Computed properties of MgHg4Se3Te2 (R3m)

MgHg4Se3Te2 was built from MgCd4Se3Te2 (R3m; itself made from CdSe by substitution) by replacing Cd by Hg.

PBEsol: plane-wave DFT (Quantum ESPRESSO), gave the structure
PET-OMat-S: machine-learned potential, relaxed for itself

Computing times, on virtual CPUs of a shared server
Method | k-points | One run
PBEsol (Quantum ESPRESSO) | 7×7×7 | 4.8 min on 8 CPUs
SCAN (VASP) | 7×7×7 | not given
PET-OMat-S | n/a | under 1 s on 1 CPU
One run is the wall time to compute the 10-atom cell from scratch, at fixed geometry with those k-points, plus any analysis of its bands, orbitals and charges, which differs between methods.

data_MgHg4Se3Te2
_symmetry_space_group_name_H-M 'R3m'
_symmetry_Int_Tables_number 160
_cell_length_a 4.435
_cell_length_b 4.435
_cell_length_c 54.086
_cell_angle_alpha 90
_cell_angle_beta 90
_cell_angle_gamma 120
loop_
_atom_site_label
_atom_site_fract_x
_atom_site_fract_y
_atom_site_fract_z
Mg1 0 0 0.8029
Se1 0 0 0.3488
Se2 0 0 0.1476
Se3 0 0 0.9513
Hg1 0 0 0.0007
Hg2 0 0 0.3975
Hg3 0 0 0.1969
Hg4 0 0 0.6029
Te1 0 0 0.751
Te2 0 0 0.5505

Mg has 3 Se at 2.63 and 1 Te at 2.81 Å.

At 0 K, PET-OMat-S finds no imaginary vibration in a supercell of 40 atoms.

Formation energy (eV/atom): PBEsol gives −0.328, PET-OMat-S gives −0.352
Volume per atom (Å³): PBEsol gives 30.71, PET-OMat-S gives 32.47
Bulk modulus (GPa): PET-OMat-S gives 38

It has no band gap in PBEsol. Local-orbital PBE in the program CP2K has no result, as its relaxation didn't settle in 14 steps.